Computed properties of ZrAgPdAu (Pmmm)

This crystal was derived from ZrRhPdAu (Pmmm) by replacing Rh by Ag.

How was it computed?
The geometry is from r2SCAN (our DFT code, 500 eV cutoff) under symmetry constraints. Values from the hybrid HSE06 (our DFT code), PBEsol (our DFT code) and the machine-learned potential MACE-MPA-0 follow a separate relaxation.

Computing times, on virtual CPUs of a shared AMD EPYC server
Method | k-points | One run
r2SCAN (our DFT code) | 9×9×8 | 42 s on 1 CPU
r2SCAN (VASP) | 9×9×8 | not given
PBEsol (our DFT code) | 9×9×8 | 28 s on 1 CPU
MGGAC (VASP) | 9×9×8 | not given
r2SCAN+SOC (our DFT code) | 9×9×8 | 2.6 min on 2 CPUs
HSE06 (our DFT code) | 7×7×7 | 60 s on 2 CPUs
MACE-MPA-0 | n/a | under 1 s on 1 CPU
PBEsol+DMFT (w2dynamics) | 14×10×8 | not given
One run is the wall time to compute the 4-atom cell from scratch, at fixed geometry with those k-points, plus any analysis of its bands, orbitals and charges, which differs between methods. DMFT's k-points and times are for primitive cells, which can have fewer atoms, and one run covers its bands and all the iterations of its loop.

The cell's proportions changed by 54% as it relaxed. A machine-learned potential finds that this structure, once disturbed, distorts and gains at least 59 meV per atom. HSE06 tends to make a metal's bands too wide and its moments too large, so a GGA is often nearer to measurement. The density of states is a broadened average over interpolated bands, and can be 20% or more from the value at the Fermi level itself.

Where are the atoms?
The crystal is orthorhombic (Pmmm). Its primitive cell in JSON:
{"lattice_angstrom": [[4.6655, 0.0, 0.0], [0.0, 4.8238, 0.0], [0.0, 0.0, 3.1962]], "species": ["Zr", "Ag", "Pd", "Au"], "fractional": [[0.0, 0.0, 0.0], [0.5, 0.5, 0.0], [0.5, 0.0, 0.5], [0.0, 0.5, 0.5]]}

What does the calculation predict?
Formation energy (eV/atom): r2SCAN gives −0.300, HSE06 gives −0.322, PBEsol gives −0.300, MACE-MPA-0 gives −0.290
Volume per atom (Å³): r2SCAN gives 17.98, HSE06 gives 18.03, PBEsol gives 17.45, MACE-MPA-0 gives 18.42
Bulk modulus (GPa): HSE06 gives 131, PBEsol gives 149
Density of states at E_F (states/eV per atom): r2SCAN gives 0.65, HSE06 gives 0.53, PBEsol gives 0.74
Shear modulus (GPa): HSE06 gives 28, PBEsol gives 24
Debye temperature from elasticity (K): HSE06 gives 200, PBEsol gives 185

It has no band gap in r2SCAN. It has none in HSE06 either. Dynamical mean-field theory (PBEsol+DMFT in w2dynamics; U = 5.1 eV and J = 0.7 eV on Pd d) describes the paramagnet at 600 K. Such results depend on U and J. The paramagnet is a Fermi liquid. It has a mass enhancement of 1.0 and no large unscreened d moment.

What is known of its stability?
At 0 K, PBEsol finds it unstable, with imaginary vibration at the zone centre (down to 55i cm⁻¹).